Relaxed structures: Co

In pure Co, one Co atom in 36 was replaced by Li, Sn or Sb. All runs used one cell of 36 atoms, in which the atoms and the lattice relaxed.

Li substituting for Co in Co (P63/mmc), 1 in 36, spin-polarized, relaxed in r2SCAN:
{"group": "P-6m2", "cell": {"a": 7.401, "c": 8.041}, "sites": [["Co", "1b", 0, 0, 0.5], ["Co", "1c", "1/3", "2/3", 0], ["Co", "1d", "1/3", "2/3", 0.5], ["Co", "1e", "2/3", "1/3", 0], ["Co", "1f", "2/3", "1/3", 0.5], ["Co", "6l", 0.0014, 0.3361, 0], ["Co", "6m", 0.3331, 0.0001, 0.5], ["Co", "6n", 0.1115, 0.223, 0.2515], ["Co", "6n", 0.1116, 0.5558, 0.2507], ["Co", "6n", 0.444, 0.222, 0.2487], ["Li", "1a", 0, 0, 0]]}

Li substituting for Co in Co (P63/mmc), 1 in 36, spin-polarized, relaxed in PBEsol:
{"group": "P-6m2", "cell": {"a": 7.371, "c": 7.944}, "sites": [["Co", "1b", 0, 0, 0.5], ["Co", "1c", "1/3", "2/3", 0], ["Co", "1d", "1/3", "2/3", 0.5], ["Co", "1e", "2/3", "1/3", 0], ["Co", "1f", "2/3", "1/3", 0.5], ["Co", "6l", 0.0012, 0.3359, 0], ["Co", "6m", 0.0002, 0.3332, 0.5], ["Co", "6n", 0.1115, 0.223, 0.2521], ["Co", "6n", 0.1115, 0.5558, 0.2505], ["Co", "6n", 0.4438, 0.2219, 0.2488], ["Li", "1a", 0, 0, 0]]}

Sn substituting for Co in Co (P63/mmc), 1 in 36, spin-polarized, relaxed in r2SCAN:
{"group": "P-6m2", "cell": {"a": 7.473, "c": 8.106}, "sites": [["Co", "1b", 0, 0, 0.5], ["Co", "1c", "1/3", "2/3", 0], ["Co", "1d", "1/3", "2/3", 0.5], ["Co", "1e", "2/3", "1/3", 0], ["Co", "1f", "2/3", "1/3", 0.5], ["Co", "6l", 0.0005, 0.3444, 0], ["Co", "6m", 0.3357, 0.0016, 0.5], ["Co", "6n", 0.1129, 0.5564, 0.2509], ["Co", "6n", 0.1151, 0.2301, 0.2625], ["Co", "6n", 0.445, 0.2225, 0.2487], ["Sn", "1a", 0, 0, 0]]}

Sn substituting for Co in Co (P63/mmc), 1 in 36, spin-polarized, relaxed in PBEsol:
{"group": "P-6m2", "cell": {"a": 7.42, "c": 8.007}, "sites": [["Co", "1b", 0, 0, 0.5], ["Co", "1c", "1/3", "2/3", 0], ["Co", "1d", "1/3", "2/3", 0.5], ["Co", "1e", "2/3", "1/3", 0], ["Co", "1f", "2/3", "1/3", 0.5], ["Co", "6l", 0.0001, 0.343, 0], ["Co", "6m", 0.3359, 0.001, 0.5], ["Co", "6n", 0.1121, 0.556, 0.251], ["Co", "6n", 0.1148, 0.2296, 0.2609], ["Co", "6n", 0.4447, 0.2223, 0.2496], ["Sn", "1a", 0, 0, 0]]}

Sb substituting for Co in Co (P63/mmc), 1 in 36, spin-polarized, relaxed in r2SCAN:
{"group": "P-6m2", "cell": {"a": 7.469, "c": 8.104}, "sites": [["Co", "1b", 0, 0, 0.5], ["Co", "1c", "1/3", "2/3", 0], ["Co", "1d", "1/3", "2/3", 0.5], ["Co", "1e", "2/3", "1/3", 0], ["Co", "1f", "2/3", "1/3", 0.5], ["Co", "6l", 0, 0.3438, 0], ["Co", "6m", 0.3356, 0.0012, 0.5], ["Co", "6n", 0.1128, 0.5564, 0.2507], ["Co", "6n", 0.1149, 0.2299, 0.2624], ["Co", "6n", 0.4454, 0.2227, 0.2494], ["Sb", "1a", 0, 0, 0]]}

Sb substituting for Co in Co (P63/mmc), 1 in 36, spin-polarized, relaxed in PBEsol:
{"group": "P-6m2", "cell": {"a": 7.419, "c": 8.003}, "sites": [["Co", "1b", 0, 0, 0.5], ["Co", "1c", "1/3", "2/3", 0], ["Co", "1d", "1/3", "2/3", 0.5], ["Co", "1e", "2/3", "1/3", 0], ["Co", "1f", "2/3", "1/3", 0.5], ["Co", "6l", 0.3429, 0.0003, 0], ["Co", "6m", 0.3357, 0.0007, 0.5], ["Co", "6n", 0.1119, 0.556, 0.251], ["Co", "6n", 0.1146, 0.2292, 0.2604], ["Co", "6n", 0.4449, 0.2225, 0.2502], ["Sb", "1a", 0, 0, 0]]}
